Relaxed structures: MnPd

One point defect at a time was put into MnPd: Mn vacancy; Pd vacancy. The perfect cell has 32 atoms. Its lattice was held, and the atoms relaxed.

A neutral Mn vacancy in MnPd (Pm-3m), 32-atom cell, spin-polarized, relaxed in r2SCAN (VASP):
{"group": "Fm-3m", "cell": {"a": 12.439}, "sites": [["Mn", "4b", 0, 0, 0.5], ["Mn", "8c", 0.25, 0.25, 0.25], ["Mn", "24d", 0, 0.25, 0.25], ["Mn", "24e", 0, 0, 0.2499], ["Pd", "32f", 0.1223, 0.1223, 0.1223], ["Pd", "32f", 0.1248, 0.1248, 0.3752]]}

A neutral Mn vacancy in MnPd (Pm-3m), 32-atom cell, spin-polarized, relaxed in PBEsol (VASP):
{"group": "Fm-3m", "cell": {"a": 12.2}, "sites": [["Mn", "4a", 0, 0, 0], ["Mn", "8c", 0.25, 0.25, 0.25], ["Mn", "24d", 0, 0.25, 0.25], ["Mn", "24e", 0, 0, 0.2486], ["Pd", "32f", 0.1213, 0.1213, 0.3787], ["Pd", "32f", 0.1252, 0.1252, 0.1252]]}

A neutral Pd vacancy in MnPd (Pm-3m), 32-atom cell, spin-polarized, relaxed in r2SCAN (VASP):
{"group": "Fm-3m", "cell": {"a": 12.439}, "sites": [["Mn", "32f", 0.1213, 0.1213, 0.3787], ["Mn", "32f", 0.1256, 0.1256, 0.1256], ["Pd", "4a", 0, 0, 0], ["Pd", "8c", 0.25, 0.25, 0.25], ["Pd", "24d", 0, 0.25, 0.25], ["Pd", "24e", 0, 0, 0.2473]]}

A neutral Pd vacancy in MnPd (Pm-3m), 32-atom cell, spin-polarized, relaxed in PBEsol (VASP):
{"group": "Fm-3m", "cell": {"a": 12.2}, "sites": [["Mn", "32f", 0.1193, 0.1193, 0.3807], ["Mn", "32f", 0.1257, 0.1257, 0.1257], ["Pd", "4a", 0, 0, 0], ["Pd", "8c", 0.25, 0.25, 0.25], ["Pd", "24d", 0, 0.25, 0.25], ["Pd", "24e", 0, 0, 0.2464]]}
